Relaxed structures: Ge3Si2C

In Ge3Si2C, one Si atom in 18 (site 1 of 2) was replaced by Al or Ga. All runs used one cell of 54 atoms, in which the atoms and the lattice relaxed.

Ge3Si2C (P3m1), relaxed in r2SCAN+D3(BJ):
{"group": "P3m1", "cell": {"a": 3.705, "c": 9.143}, "sites": [["C", "1a", 0, 0, 0.5037], ["Ge", "1a", 0, 0, 0.7208], ["Ge", "1b", "1/3", "2/3", 0.8259], ["Ge", "1c", "2/3", "1/3", 0.4384], ["Si", "1b", "1/3", "2/3", 0.0853], ["Si", "1c", "2/3", "1/3", 0.1759]]}

Al substituting for Si (site 1 of 2) in Ge3Si2C (P3m1), 1 in 18, relaxed in r2SCAN:
{"group": "R3m", "cell": {"a": 11.139, "c": 27.668}, "sites": [["Al", "3a", 0, 0, 0.1944], ["C", "9b", 0.1085, 0.5543, 0.0552], ["C", "9b", 0.1104, 0.5552, 0.7208], ["C", "9b", 0.1104, 0.2208, 0.7201], ["Ge", "3a", 0, 0, 0.2816], ["Ge", "3a", 0, 0, 0.6121], ["Ge", "3a", 0, 0, 0.947], ["Ge", "9b", 0.1105, 0.5553, 0.6491], ["Ge", "9b", 0.1107, 0.2214, 0.317], ["Ge", "9b", 0.1108, 0.2217, 0.6484], ["Ge", "9b", 0.221, 0.442, 0.7427], ["Ge", "9b", 0.221, 0.1105, 0.7431], ["Ge", "9b", 0.2215, 0.4429, 0.0767], ["Ge", "18c", 0.0004, 0.3323, 0.2797], ["Si", "3a", 0, 0, 0.5261], ["Si", "3a", 0, 0, 0.8609], ["Si", "9b", 0.2206, 0.4411, 0.8289], ["Si", "9b", 0.2215, 0.4431, 0.1638], ["Si", "9b", 0.2222, 0.4444, 0.4973], ["Si", "18c", 0.0004, 0.3348, 0.5267]]}

Al substituting for Si (site 1 of 2) in Ge3Si2C (P3m1), 1 in 18, relaxed in PBEsol:
{"group": "R3m", "cell": {"a": 11.099, "c": 27.701}, "sites": [["Al", "3a", 0, 0, 0.8054], ["C", "9b", 0.2208, 0.1104, 0.2796], ["C", "9b", 0.2209, 0.4419, 0.2777], ["C", "9b", 0.2219, 0.4438, 0.6123], ["Ge", "3a", 0, 0, 0.0532], ["Ge", "3a", 0, 0, 0.3883], ["Ge", "3a", 0, 0, 0.7184], ["Ge", "9b", 0.1088, 0.5544, 0.591], ["Ge", "9b", 0.1096, 0.5548, 0.2569], ["Ge", "9b", 0.1105, 0.2209, 0.2571], ["Ge", "9b", 0.2216, 0.1108, 0.6823], ["Ge", "9b", 0.2216, 0.1108, 0.3512], ["Ge", "9b", 0.2219, 0.4438, 0.6838], ["Ge", "18c", 0.0015, 0.3345, 0.3872], ["Si", "3a", 0, 0, 0.1391], ["Si", "3a", 0, 0, 0.4741], ["Si", "9b", 0.1082, 0.5541, 0.5049], ["Si", "9b", 0.1095, 0.5548, 0.1698], ["Si", "9b", 0.1111, 0.5555, 0.8363], ["Si", "18c", 0.0016, 0.3336, 0.8067]]}

Ga substituting for Si (site 1 of 2) in Ge3Si2C (P3m1), 1 in 18, relaxed in r2SCAN:
{"group": "R3m", "cell": {"a": 11.133, "c": 27.629}, "sites": [["C", "9b", 0.2211, 0.1105, 0.2797], ["C", "9b", 0.2214, 0.4427, 0.2784], ["C", "9b", 0.2219, 0.4439, 0.6124], ["Ga", "3a", 0, 0, 0.8065], ["Ge", "3a", 0, 0, 0.0531], ["Ge", "3a", 0, 0, 0.3876], ["Ge", "3a", 0, 0, 0.72], ["Ge", "9b", 0.1091, 0.5545, 0.5902], ["Ge", "9b", 0.11, 0.555, 0.2568], ["Ge", "9b", 0.1106, 0.2212, 0.257], ["Ge", "9b", 0.2207, 0.1104, 0.6835], ["Ge", "9b", 0.2219, 0.1109, 0.3514], ["Ge", "9b", 0.222, 0.444, 0.6842], ["Ge", "18c", 0.0011, 0.3342, 0.3869], ["Si", "3a", 0, 0, 0.1393], ["Si", "3a", 0, 0, 0.4737], ["Si", "9b", 0.1099, 0.555, 0.1696], ["Si", "9b", 0.11, 0.555, 0.5036], ["Si", "9b", 0.1111, 0.5555, 0.8362], ["Si", "18c", 0.0014, 0.3337, 0.8066]]}

Ga substituting for Si (site 1 of 2) in Ge3Si2C (P3m1), 1 in 18, relaxed in PBEsol:
{"group": "R3m", "cell": {"a": 11.094, "c": 27.658}, "sites": [["C", "9b", 0.1094, 0.5547, 0.0553], ["C", "9b", 0.1105, 0.2211, 0.7206], ["C", "9b", 0.1106, 0.5553, 0.7213], ["Ga", "3a", 0, 0, 0.1936], ["Ge", "3a", 0, 0, 0.2798], ["Ge", "3a", 0, 0, 0.6121], ["Ge", "3a", 0, 0, 0.9467], ["Ge", "9b", 0.1103, 0.2206, 0.3171], ["Ge", "9b", 0.1106, 0.5553, 0.6497], ["Ge", "9b", 0.1109, 0.2219, 0.649], ["Ge", "9b", 0.2212, 0.1106, 0.7428], ["Ge", "9b", 0.2212, 0.4425, 0.7428], ["Ge", "9b", 0.2217, 0.4433, 0.0764], ["Ge", "18c", 0.0003, 0.3323, 0.2795], ["Si", "3a", 0, 0, 0.5262], ["Si", "3a", 0, 0, 0.8607], ["Si", "9b", 0.2215, 0.4431, 0.1635], ["Si", "9b", 0.2218, 0.4436, 0.8293], ["Si", "9b", 0.2222, 0.4444, 0.4968], ["Si", "18c", 0.0004, 0.3349, 0.5267]]}

Ga substituting for Si (site 1 of 2) in Ge3Si2C (P3m1), 1 in 18, relaxed in r2SCAN+D3(BJ):
{"group": "R3m", "cell": {"a": 11.094, "c": 27.539}, "sites": [["C", "9b", 0.1093, 0.5547, 0.3883], ["C", "9b", 0.1105, 0.5552, 0.0543], ["C", "9b", 0.1105, 0.221, 0.0537], ["Ga", "3a", 0, 0, 0.5269], ["Ge", "3a", 0, 0, 0.2802], ["Ge", "3a", 0, 0, 0.6133], ["Ge", "3a", 0, 0, 0.9456], ["Ge", "9b", 0.1104, 0.2208, 0.6498], ["Ge", "9b", 0.1106, 0.5553, 0.9824], ["Ge", "9b", 0.1109, 0.2219, 0.9818], ["Ge", "9b", 0.2211, 0.1106, 0.0764], ["Ge", "9b", 0.2212, 0.4423, 0.0765], ["Ge", "9b", 0.2216, 0.4433, 0.41], ["Ge", "18c", 0.0003, 0.3325, 0.613], ["Si", "3a", 0, 0, 0.1941], ["Si", "3a", 0, 0, 0.8596], ["Si", "9b", 0.2216, 0.4432, 0.4971], ["Si", "9b", 0.2217, 0.4435, 0.163], ["Si", "9b", 0.2222, 0.4444, 0.8305], ["Si", "18c", 0.0003, 0.3348, 0.8601]]}
